Relaxed structures: LaVO4

The amount of Cl in LaVO4 was varied, by putting it in place of one O atom in cells of 48, 24 and 12 atoms. In each cell the atoms and the lattice relaxed.

Cl substituting for O in LaVO4 (I41/a), 3.12% Cl, spin-polarized, relaxed in HSE06:
48
Lattice="5.2536 -5.2546 0.0101 -5.2058 -5.2068 0.0612 -5.1713 0.105 -11.9656" pbc="T T T"
V -2.56 -7.78 -11.877
V -2.593 -2.576 -11.898
La -5.226 -5.323 -11.773
O -3.88 -8.414 -10.972
O -3.876 -3.268 -10.996
O -6.497 -1.875 -10.998
O -6.523 -7.156 -10.867
O -1.285 -4.561 -9.861
O -3.86 -0.599 -9.861
O -3.857 -5.879 -9.813
O -6.495 -4.504 -9.805
La -5.186 -2.535 -8.989
La -5.151 -7.853 -8.88
V -7.777 -5.17 -8.883
V -2.558 -5.197 -8.931
O -3.169 -9.131 -7.97
O -1.884 -6.471 -8.014
O -7.115 -6.444 -7.955
O -3.225 -3.896 -8.038
O -4.443 -6.456 -6.869
O 0.682 -6.492 -6.893
O -0.595 -3.897 -6.875
O -5.83 -3.978 -6.812
V 0.093 -5.173 -5.97
La -2.632 -2.56 -6.007
La -2.451 -7.764 -5.921
V -5.079 -5.202 -5.932
O -3.817 -4.484 -5.086
O 1.43 -4.527 -5.118
O -1.149 -5.819 -5.003
O -6.237 -6.011 -4.844
O -3.754 -6.969 -3.986
O -1.445 -3.196 -4.019
O -1.189 -8.511 -3.884
O 1.302 -7.097 -3.887
V -0.181 -2.079 -3.561
La 2.709 -5.211 -2.985
V 0.071 -7.808 -2.947
La -2.465 -5.119 -2.932
O -0.675 -1.036 -2.184
O -4.481 -3.808 -2.062
Cl 0.523 -3.769 -2.05
O -0.64 -6.58 -1.988
O 3.293 -3.913 -0.875
O -3.22 -6.565 -0.751
O 1.998 -6.593 -0.836
O -2.013 -3.954 -0.777
La -0.019 -0.038 -0.056

Cl substituting for O in LaVO4 (I41/a), 3.12% Cl, spin-polarized, relaxed in PBEsol:
48
Lattice="5.226 -5.2278 0.0083 -5.1846 -5.1864 0.0503 -5.1571 0.0875 -11.8698" pbc="T T T"
V -2.561 -7.749 -11.795
V -2.596 -2.575 -11.812
La -5.218 -5.308 -11.697
O -3.89 -8.389 -10.885
O -3.884 -3.28 -10.905
O -6.474 -1.858 -10.901
O -6.509 -7.124 -10.775
O -3.86 -5.874 -9.757
O -6.477 -4.479 -9.753
O -1.281 -4.531 -9.803
O -3.865 -0.62 -9.799
V -2.558 -5.183 -8.865
La -5.174 -2.543 -8.913
La -5.144 -7.822 -8.811
V -7.757 -5.16 -8.819
O -3.237 -3.878 -7.961
O -3.191 -9.09 -7.9
O -1.865 -6.461 -7.944
O -7.073 -6.436 -7.883
O 0.687 -6.474 -6.858
O -4.411 -6.449 -6.848
O -5.831 -3.943 -6.797
O -0.627 -3.878 -6.823
La -2.629 -2.561 -5.959
La -2.455 -7.737 -5.886
V -5.068 -5.182 -5.907
V 0.085 -5.159 -5.917
O 1.43 -4.501 -5.059
O -3.797 -4.476 -5.029
O -1.156 -5.829 -4.94
O -6.223 -6.021 -4.814
O -3.741 -6.953 -3.962
O -1.436 -3.226 -3.984
O -1.187 -8.507 -3.879
O 1.314 -7.068 -3.879
V -0.209 -2.07 -3.539
La 2.687 -5.19 -2.966
V 0.071 -7.785 -2.932
La -2.477 -5.133 -2.902
O -0.662 -1.054 -2.145
O -0.649 -6.55 -1.968
O -4.447 -3.816 -2.027
Cl 0.534 -3.733 -2.028
O 1.978 -6.538 -0.869
O 3.296 -3.897 -0.892
O -3.214 -6.507 -0.778
O -1.982 -3.944 -0.784
La -0.013 -0.025 -0.04

Cl substituting for O in LaVO4 (I41/a), 3.12% Cl, spin-polarized, relaxed in r2SCAN:
48
Lattice="5.2637 -5.2635 0.0107 -5.2198 -5.2196 0.0546 -5.1914 0.0963 -11.9722" pbc="T T T"
V -2.576 -7.799 -11.89
V -2.608 -2.588 -11.906
La -5.25 -5.343 -11.788
O -3.909 -8.432 -10.98
O -3.899 -3.288 -11.001
O -6.523 -1.878 -11
O -6.555 -7.172 -10.865
O -1.294 -4.568 -9.879
O -3.883 -0.61 -9.875
O -3.879 -5.901 -9.828
O -6.523 -4.512 -9.825
La -5.208 -2.552 -8.993
La -5.176 -7.873 -8.884
V -7.807 -5.188 -8.893
V -2.573 -5.212 -8.94
O -3.197 -9.152 -7.97
O -7.132 -6.466 -7.955
O -1.887 -6.491 -8.016
O -3.245 -3.904 -8.038
O -4.449 -6.477 -6.893
O 0.678 -6.509 -6.907
O -0.617 -3.902 -6.875
O -5.856 -3.982 -6.84
V 0.086 -5.186 -5.968
La -2.65 -2.568 -6.011
La -2.463 -7.785 -5.931
V -5.1 -5.217 -5.948
O -3.833 -4.499 -5.081
O 1.434 -4.536 -5.113
O -1.158 -5.845 -4.99
O -6.258 -6.039 -4.858
O -3.765 -6.994 -3.999
O -1.455 -3.218 -4.015
O -1.192 -8.547 -3.898
O 1.306 -7.112 -3.904
V -0.192 -2.093 -3.566
V 0.07 -7.831 -2.952
La 2.713 -5.229 -2.986
La -2.49 -5.153 -2.927
O -0.662 -1.044 -2.179
O -4.482 -3.824 -2.053
O -0.649 -6.599 -1.984
Cl 0.532 -3.768 -2.048
O 2.002 -6.594 -0.86
O 3.313 -3.918 -0.884
O -3.226 -6.566 -0.769
O -2.01 -3.969 -0.78
La -0.014 -0.033 -0.05

Cl substituting for O in LaVO4 (I41/a), 6.25% Cl, spin-polarized, relaxed in HSE06:
24
Lattice="-2.7226 2.5869 6.0029 2.5966 -2.7474 6.0177 5.2314 5.2461 -0.1263" pbc="T T T"
O 3.987 3.244 0.791
O 1.34 1.984 0.919
V 2.602 -0.078 3.001
La 0.059 2.63 2.979
O 1.878 1.17 3.941
Cl 3.112 4.021 3.879
O 5.917 3.879 4.981
O 4.585 1.154 5.071
O 0.477 3.828 5.103
O -0.703 1.096 5.243
La -2.651 2.566 5.96
V 5.218 5.066 5.955
V -0.099 5.196 5.961
La 2.4 2.371 6.072
O 1.239 0.513 6.987
O 4.065 4.209 7.023
O 6.565 3.246 7.839
O 3.643 1.832 7.992
O -1.38 1.807 8.07
O 1.112 3.228 8.057
V 4.957 2.968 8.372
La 2.564 5.117 8.902
O 4.469 4.045 9.719
O 0.59 1.269 9.901

Cl substituting for O in LaVO4 (I41/a), 6.25% Cl, spin-polarized, relaxed in PBEsol:
24
Lattice="-2.6919 2.5858 5.9471 2.5886 -2.7093 5.9555 5.2102 5.2244 -0.0995" pbc="T T T"
V 2.613 2.605 -0.023
O 3.975 3.257 0.825
O 1.32 1.966 0.937
La 0.026 2.576 2.988
O 1.874 1.183 3.92
Cl 3.132 4.057 3.892
O 5.927 3.879 4.918
O 4.553 1.201 5.014
O -0.687 1.171 5.146
O 0.52 3.825 5.062
La -2.626 2.579 5.912
V 5.196 5.078 5.89
La 2.409 2.368 6.015
O 1.238 0.528 6.939
O 4.049 4.19 6.968
O 6.549 3.255 7.788
O 3.647 1.816 7.947
O -1.353 1.795 7.977
O 1.145 3.241 7.967
V 4.913 2.986 8.298
La 2.56 5.121 8.838
V -0.092 2.512 8.919
O 4.475 4.05 9.661
O 0.639 1.267 9.829

Cl substituting for O in LaVO4 (I41/a), 6.25% Cl, spin-polarized, relaxed in r2SCAN:
24
Lattice="-2.7175 2.5965 6.0006 2.6072 -2.7394 6.0146 5.2467 5.2575 -0.1113" pbc="T T T"
V 2.631 2.62 -0.03
O 3.999 3.262 0.812
O 1.336 1.994 0.935
V 2.613 -0.077 3.001
La 0.039 2.611 3.002
Cl 3.138 4.052 3.901
O 1.886 1.176 3.952
O 5.959 3.901 4.973
O 4.596 1.187 5.068
O 0.495 3.84 5.111
O -0.689 1.135 5.214
La -2.643 2.58 5.958
V 5.238 5.092 5.953
La 2.417 2.377 6.073
O 1.239 0.524 7
O 4.083 4.22 7.02
O 6.594 3.261 7.843
O 3.655 1.842 8.015
O 1.128 3.251 8.045
O -1.368 1.807 8.059
V 4.971 2.98 8.374
La 2.582 5.132 8.911
O 4.506 4.069 9.73
O 0.626 1.277 9.91

Cl substituting for O in LaVO4 (I41/a), 12.5% Cl, spin-polarized, relaxed in HSE06:
12
Lattice="-5.339 0.0753 0.1428 -0.0752 5.4415 -0.2364 -2.4726 -2.4149 -6.0195" pbc="T T T"
La -2.663 2.814 -6.201
V -5.104 0.163 -5.87
O -3.716 0.914 -5.198
O -6.236 -0.631 -4.708
O -6.72 2.313 -4.173
O -3.898 3.823 -4.166
V -5.49 3.52 -3.624
La -2.299 0.434 -3.141
Cl -4.781 1.608 -2.172
O -6.187 4.4 -2.234
O -2.069 1.289 -0.819
O -3.414 3.751 -0.675

Cl substituting for O in LaVO4 (I41/a), 12.5% Cl, spin-polarized, relaxed in PBEsol:
12
Lattice="-5.2979 0.0671 0.1286 -0.0672 5.3716 -0.2066 -2.4721 -2.4186 -5.9738" pbc="T T T"
La -2.629 2.76 -6.132
V -5.097 0.166 -5.847
O -3.704 0.888 -5.126
O -6.213 -0.677 -4.683
O -6.662 2.205 -4.12
O -3.846 3.742 -4.101
V -5.462 3.429 -3.591
La -2.324 0.349 -3.077
O -6.135 4.284 -2.176
Cl -4.738 1.575 -2.133
O -2.034 1.277 -0.829
O -3.402 3.794 -0.716

Cl substituting for O in LaVO4 (I41/a), 12.5% Cl, spin-polarized, relaxed in r2SCAN:
12
Lattice="-5.353 0.0729 0.1294 -0.0733 5.4148 -0.2125 -2.4955 -2.4308 -6.0215" pbc="T T T"
La -2.664 2.777 -6.184
V -5.144 0.165 -5.888
O -3.753 0.891 -5.175
O -6.27 -0.657 -4.727
O -6.744 2.251 -4.158
O -3.905 3.777 -4.147
V -5.513 3.462 -3.617
La -2.34 0.366 -3.111
Cl -4.788 1.596 -2.151
O -6.207 4.337 -2.21
O -2.066 1.298 -0.829
O -3.418 3.805 -0.707
